Relaxed structures: Mn3Si

One point defect at a time was put into Mn3Si: Si vacancy; Mn vacancy (next to 4 Mn and 4 Si). The perfect cell has 32 atoms. Its lattice was held, and the atoms relaxed.

Mn3Si (Fm-3m), spin-polarized, relaxed in r2SCAN (VASP):
{"group": "Fm-3m", "cell": {"a": 5.648}, "sites": [["Mn", "4b", 0, 0, 0.5], ["Mn", "8c", 0.25, 0.25, 0.25], ["Si", "4a", 0, 0, 0]]}

A neutral Si vacancy in Mn3Si (Fm-3m), 32-atom cell, spin-polarized, relaxed in r2SCAN (VASP):
{"group": "Fm-3m", "cell": {"a": 11.295}, "sites": [["Mn", "8c", 0.25, 0.25, 0.25], ["Mn", "24e", 0, 0, 0.256], ["Mn", "32f", 0.1169, 0.1169, 0.1169], ["Mn", "32f", 0.1268, 0.1268, 0.3732], ["Si", "4b", 0, 0, 0.5], ["Si", "24d", 0, 0.25, 0.25]]}

A neutral Si vacancy in Mn3Si (Fm-3m), 32-atom cell, spin-polarized, relaxed in PBEsol (GPAW) (doubtful):
{"group": "Fm-3m", "cell": {"a": 11.164}, "sites": [["Mn", "8c", 0.25, 0.25, 0.25], ["Mn", "24e", 0, 0, 0.2482], ["Mn", "32f", 0.1213, 0.1213, 0.1213], ["Mn", "32f", 0.1262, 0.1262, 0.3738], ["Si", "4b", 0, 0, 0.5], ["Si", "24d", 0, 0.25, 0.25]]}
